Relaxed structures: TaWN2

Biaxial strain was applied to TaWN2 in the (11-20) plane. Positive strain is tensile. The atoms and the rest of the lattice relaxed, so that the only stress is the imposed one.

TaWN2 (P3m1), +1% biaxial strain in the (11-20) plane, relaxed in PBE (VASP):
{"group": "Cm", "cell": {"a": 5.36, "b": 3.021, "c": 6.263, "beta": 90.0}, "sites": [["N", "2a", 0.1618, 0.5, 0.9708], ["N", "2a", 0.3389, 0, 0.4717], ["Ta", "2a", 0.3342, 0, 0.1519], ["W", "2a", 0.1651, 0.5, 0.6557]]}

TaWN2 (P3m1), +2% biaxial strain in the (11-20) plane, relaxed in PBE (VASP):
{"group": "Cm", "cell": {"a": 5.413, "b": 2.974, "c": 6.325, "beta": 90.0}, "sites": [["N", "2a", 0.156, 0.5, 0.97], ["N", "2a", 0.3457, 0, 0.4714], ["Ta", "2a", 0.3358, 0, 0.1527], ["W", "2a", 0.1625, 0.5, 0.6559]]}

TaWN2 (P3m1), +3% biaxial strain in the (11-20) plane, relaxed in PBE (VASP):
{"group": "Cm", "cell": {"a": 5.466, "b": 2.943, "c": 6.387, "beta": 90.0}, "sites": [["N", "2a", 0.1526, 0.5, 0.9696], ["N", "2a", 0.3489, 0, 0.4711], ["Ta", "2a", 0.338, 0, 0.153], ["W", "2a", 0.1605, 0.5, 0.6562]]}

TaWN2 (P3m1), +3% biaxial strain in the (11-20) plane, other dimensions held, relaxed in PBE (VASP):
{"group": "Cm", "cell": {"a": 5.466, "b": 3.064, "c": 6.387, "beta": 90.0}, "sites": [["N", "2a", 0.1609, 0.5, 0.9711], ["N", "2a", 0.3403, 0, 0.4716], ["Ta", "2a", 0.3352, 0, 0.1517], ["W", "2a", 0.1636, 0.5, 0.6556]]}
